Orthorhombic RhCoNi2Al4 from first principles

The starting structure is that of NiAl (Pm-3m), with 1/4 of the Ni replaced by Co and 1/4 of the Ni replaced by Rh in one ordered arrangement.

Structure relaxed by PBEsol in the program VASP. Also run on that structure: the hybrid HSE06 (VASP) and r2SCAN (VASP). Relaxed separately: the machine-learned potential PET-OMat-S.

Computing times, on virtual CPUs of a shared Intel Xeon server
Method | k-points | One run
PBEsol (VASP) | 13×7×7 | not given
r2SCAN (VASP) | 13×7×7 | not given
OFR2 (VASP) | 13×7×7 | not given
HSE06 (VASP) | 10×6×6 | not given
PET-OMat-S | n/a | under 1 s on 1 CPU
PBEsol+DMFT (w2dynamics) | 12×6×6 | 13 min on 16 CPUs
One run is the wall time to compute the 8-atom cell from scratch, at fixed geometry with those k-points, plus any analysis of its bands, orbitals and charges, which differs between methods. HSE06 (VASP) takes its exact exchange from every second k-point along each axis. DMFT's k-points and times are for primitive cells, which can have fewer atoms, and one run covers its bands and all the iterations of its loop.

HSE06 tends to make a metal's bands too wide and its moments too large, so a GGA is often nearer to measurement. The density of states is a broadened average over interpolated bands, and can be 20% or more from the value at the Fermi level itself. The spins were started parallel, and another order may lie lower.

The crystal is orthorhombic, Amm2 (No. 38), with a = 2.865 Å, b = 5.693 Å, c = 11.788 Å. Its sites are Al 4e (1/2, 0.241, 0.3792), 4e (1/2, 0.245, 0.1209); Co 2a (0, 0, 0.5027); Ni 2a (0, 0, 0.9963), 2a (0, 0, 0.2502); Rh 2a (0, 0, 0.7508).

At 0 K, PET-OMat-S finds no imaginary vibration in a supercell of 16 atoms.

Property | Method and value
Formation energy (eV/atom) | PBEsol gives −0.746, PET-OMat-S gives −0.726
Spin moment per atom (μB) | PBEsol gives 0.04, HSE06 gives 0.17, r2SCAN gives 0.13
Volume per atom (Å³) | PBEsol gives 12.02, PET-OMat-S gives 12.36
Bulk modulus (GPa) | PET-OMat-S gives 166
Density of states at E_F (states/eV per atom) | PBEsol gives 0.51, HSE06 gives 0.24, r2SCAN gives 0.40

It has no band gap in PBEsol, and the states at the Fermi level are mainly Ni d and Co d. It has none in HSE06 either. Dynamical mean-field theory (PBEsol+DMFT in w2dynamics; U = 7.3 eV and J = 0.88 eV on Co d; U = 8.5 eV and J = 0.93 eV on Ni d; U = 4.5 eV and J = 0.67 eV on Rh d) describes the paramagnet at 600 K. Such results depend on U and J. The paramagnet is a Fermi liquid. It has a mass enhancement of 1.3 and no large unscreened d moment.